Relaxed structures: MgTiCu4

One point defect at a time was put into MgTiCu4: Mg-on-Ti antisite; Ti-on-Cu antisite (9-fold site). The perfect cell has 24 atoms. Its lattice was held, and the atoms relaxed.

MgTiCu4 (P4/mmm), spin-polarized, relaxed in r2SCAN (VASP):
{"group": "P4/mmm", "cell": {"a": 3.093, "c": 8.487}, "sites": [["Cu", "2g", 0, 0, 0.3301], ["Cu", "2h", 0.5, 0.5, 0.1833], ["Mg", "1a", 0, 0, 0], ["Ti", "1d", 0.5, 0.5, 0.5]]}

MgTiCu4 (P4/mmm), spin-polarized, relaxed in PBEsol (VASP):
{"group": "P4/mmm", "cell": {"a": 3.084, "c": 8.429}, "sites": [["Cu", "2g", 0, 0, 0.3329], ["Cu", "2h", 0.5, 0.5, 0.1851], ["Mg", "1a", 0, 0, 0], ["Ti", "1d", 0.5, 0.5, 0.5]]}

A neutral Mg-on-Ti antisite in MgTiCu4 (P4/mmm), 24-atom cell, spin-polarized, relaxed in r2SCAN (VASP):
{"group": "I4/mmm", "cell": {"a": 6.185, "c": 16.974}, "sites": [["Cu", "4e", 0, 0, 0.1582], ["Cu", "4e", 0, 0, 0.3409], ["Cu", "8g", 0, 0.5, 0.1582], ["Cu", "16m", 0.2484, 0.2484, 0.085], ["Mg", "2b", 0, 0, 0.5], ["Mg", "8f", 0.25, 0.25, 0.25], ["Ti", "2a", 0, 0, 0], ["Ti", "4c", 0, 0.5, 0]]}

A neutral Mg-on-Ti antisite in MgTiCu4 (P4/mmm), 24-atom cell, spin-polarized, relaxed in PBEsol (VASP):
{"group": "I4/mmm", "cell": {"a": 6.168, "c": 16.858}, "sites": [["Cu", "4e", 0, 0, 0.1585], ["Cu", "4e", 0, 0, 0.3419], ["Cu", "8g", 0, 0.5, 0.1574], ["Cu", "16m", 0.246, 0.246, 0.0838], ["Mg", "2b", 0, 0, 0.5], ["Mg", "8f", 0.25, 0.25, 0.25], ["Ti", "2a", 0, 0, 0], ["Ti", "4c", 0, 0.5, 0]]}

A neutral Ti-on-Cu antisite (9-fold site) in MgTiCu4 (P4/mmm), 24-atom cell, spin-polarized, relaxed in r2SCAN (VASP):
{"group": "I4mm", "cell": {"a": 6.185, "c": 16.974}, "sites": [["Cu", "2a", 0, 0, 0.1636], ["Cu", "2a", 0, 0, 0.6578], ["Cu", "2a", 0, 0, 0.8389], ["Cu", "4b", 0, 0.5, 0.1564], ["Cu", "4b", 0, 0.5, 0.3402], ["Cu", "8c", 0.2375, 0.2375, 0.916], ["Cu", "8c", 0.2488, 0.2488, 0.0855], ["Mg", "8c", 0.2424, 0.2424, 0.7468], ["Ti", "2a", 0, 0, 0.0058], ["Ti", "2a", 0, 0, 0.3486], ["Ti", "2a", 0, 0, 0.5026], ["Ti", "4b", 0, 0.5, 0.4983]]}

A neutral Ti-on-Cu antisite (9-fold site) in MgTiCu4 (P4/mmm), 24-atom cell, spin-polarized, relaxed in PBEsol (VASP):
{"group": "I4mm", "cell": {"a": 6.168, "c": 16.858}, "sites": [["Cu", "2a", 0, 0, 0.1626], ["Cu", "2a", 0, 0, 0.6573], ["Cu", "2a", 0, 0, 0.8386], ["Cu", "4b", 0, 0.5, 0.1554], ["Cu", "4b", 0, 0.5, 0.341], ["Cu", "8c", 0.236, 0.236, 0.9167], ["Cu", "8c", 0.2496, 0.2496, 0.0843], ["Mg", "8c", 0.2441, 0.2441, 0.7469], ["Ti", "2a", 0, 0, 0.0068], ["Ti", "2a", 0, 0, 0.3518], ["Ti", "2a", 0, 0, 0.5018], ["Ti", "4b", 0, 0.5, 0.4982]]}
